Computed properties of Nb2Fe3Al (P4/mmm)

Nb2Fe3Al was derived from V2Fe3Al (P4/mmm) by replacing V by Nb.

The geometry is from PBEsol (VASP, 500 eV cutoff) under symmetry constraints. Single-point runs followed with r2SCAN (Quantum ESPRESSO). Values from the machine-learned potential PET-OMat-S follow a separate relaxation.

Computing times, on virtual CPUs of a shared Intel Xeon server
Method | k-points | One run
PBEsol (VASP) | 14×14×5 | not given
r2SCAN (Quantum ESPRESSO) | 14×14×5 | 18 min on 12 CPUs
MGGAC (VASP) | 14×14×5 | not given
PET-OMat-S | n/a | under 1 s on 1 CPU
PBEsol+DMFT (w2dynamics) | 18×18×6 | not given
One run is the wall time to compute the 6-atom cell from scratch, at fixed geometry with those k-points, plus any analysis of its bands, orbitals and charges, which differs between methods. DMFT's k-points and times are for primitive cells, which can have fewer atoms, and one run covers its bands and all the iterations of its loop.

The anisotropy is the energy with the spins across an axis, as a mean over such directions, less that with them along it. Here that axis is the crystal's main axis of symmetry. It is the spin-orbit part alone, with no dipolar or shape energy, for a perfectly ordered crystal at 0 K, from the magnetic force theorem on a finer k-mesh than the one listed (in the first method, 22×22×7). In tests on 17 metals, PBEsol gave the measured sign for 16, but came within a factor of two for only 10. Bulk Nb2Fe3Al was computed with parallel spins. At its relaxed geometry under PBEsol, the lower of two antiparallel starts ends within 15 meV per magnetic atom, so the true order is left open.

The crystal is tetragonal (P4/mmm). Its primitive cell in POSCAR format:
Nb2Fe3Al
1.0
2.9781 0 0
0 2.9781 0
0 0 8.8512
Al Nb Fe
1 2 3
Direct
0 0 0.5
0 0 0.1757
0 0 0.8243
0.5 0.5 0
0.5 0.5 0.3373
0.5 0.5 0.6627

At 0 K, PET-OMat-S finds no imaginary vibration in a supercell of 24 atoms.

Method | Formation energy (eV/atom) | Spin moment per atom (μB) | Volume per atom (Å³) | Magnetocrystalline anisotropy (positive for an easy axis), in meV/atom
PBEsol | −0.240 | 0.17 | 13.08 | 0.004
PET-OMat-S | −0.183 | n/a | 13.64 | n/a
r2SCAN | n/a | 0.70 | n/a | n/a

It has no band gap in PBEsol, and the states at the Fermi level are mainly Fe d and Nb d. Dynamical mean-field theory (PBEsol+DMFT in w2dynamics; U = 6.6 eV and J = 0.82 eV on Fe d; U = 3 eV and J = 0.48 eV on Nb d) describes the paramagnet at 600 K. Such results depend on U and J. The paramagnet is a Fermi liquid. It has a mass enhancement of 1.9 and unscreened d moments of up to 0.9 μB.